Relaxed structures: TiSi3O8

Shear strain was applied to TiSi3O8 between [0001] and [1-100]. The strain is the decrease of the right angle between them, in hundredths of a radian. Indices refer to the conventional cell of the ordered crystal (R3m). Only the atoms relaxed in the strained cells.

TiSi3O8 (R3m), unstable to distortion according to a learned potential, relaxed in LDA (VASP):
{"group": "R3m", "cell": {"a": 5.351, "c": 26.817}, "sites": [["O", "3a", 0, 0, 0.3151], ["O", "3a", 0, 0, 0.8057], ["O", "9b", 0.1667, 0.3334, 0.3934], ["O", "9b", 0.173, 0.346, 0.9], ["Si", "3a", 0, 0, 0.2555], ["Si", "3a", 0, 0, 0.375], ["Si", "3a", 0, 0, 0.7455], ["Ti", "3a", 0, 0, 0.8729]]}

TiSi3O8 (R3m), +1.12% shear strain between [0001] and [1-100], relaxed in LDA (VASP):
{"group": "Cm", "cell": {"a": 9.269, "b": 5.351, "c": 9.425, "beta": 108.49}, "sites": [["O", "2a", 0.0592, 0.5, 0.1807], ["O", "2a", 0.0742, 0, 0.6997], ["O", "2a", 0.3045, 0.5, 0.4173], ["O", "2a", 0.3156, 0, 0.9453], ["O", "4b", 0.3089, 0.25, 0.18], ["O", "4b", 0.3147, 0.2406, 0.7001], ["Si", "2a", 0.2441, 0.5, 0.2365], ["Si", "2a", 0.2561, 0, 0.7666], ["Si", "2a", 0.3746, 0, 0.1252], ["Ti", "2a", 0.3746, 0.5, 0.6187]]}

TiSi3O8 (R3m), +2.25% shear strain between [0001] and [1-100], relaxed in LDA (VASP):
{"group": "Cm", "cell": {"a": 9.269, "b": 5.351, "c": 9.392, "beta": 107.91}, "sites": [["O", "2a", 0.0587, 0.5, 0.1811], ["O", "2a", 0.075, 0, 0.7002], ["O", "2a", 0.3035, 0.5, 0.4173], ["O", "2a", 0.3164, 0, 0.9453], ["O", "4b", 0.3082, 0.25, 0.1799], ["O", "4b", 0.3152, 0.2407, 0.6998], ["Si", "2a", 0.2431, 0.5, 0.2366], ["Si", "2a", 0.2562, 0, 0.7665], ["Si", "2a", 0.3745, 0, 0.1252], ["Ti", "2a", 0.3759, 0.5, 0.6186]]}

TiSi3O8 (R3m), +3.38% shear strain between [0001] and [1-100], relaxed in LDA (VASP):
{"group": "Cm", "cell": {"a": 9.27, "b": 5.351, "c": 9.36, "beta": 107.33}, "sites": [["O", "2a", 0.0581, 0.5, 0.1813], ["O", "2a", 0.0758, 0, 0.7005], ["O", "2a", 0.3023, 0.5, 0.4174], ["O", "2a", 0.3171, 0, 0.9452], ["O", "4b", 0.3075, 0.25, 0.1798], ["O", "4b", 0.3158, 0.2408, 0.6996], ["Si", "2a", 0.2421, 0.5, 0.2367], ["Si", "2a", 0.2564, 0, 0.7665], ["Si", "2a", 0.3744, 0, 0.1252], ["Ti", "2a", 0.3773, 0.5, 0.6185]]}
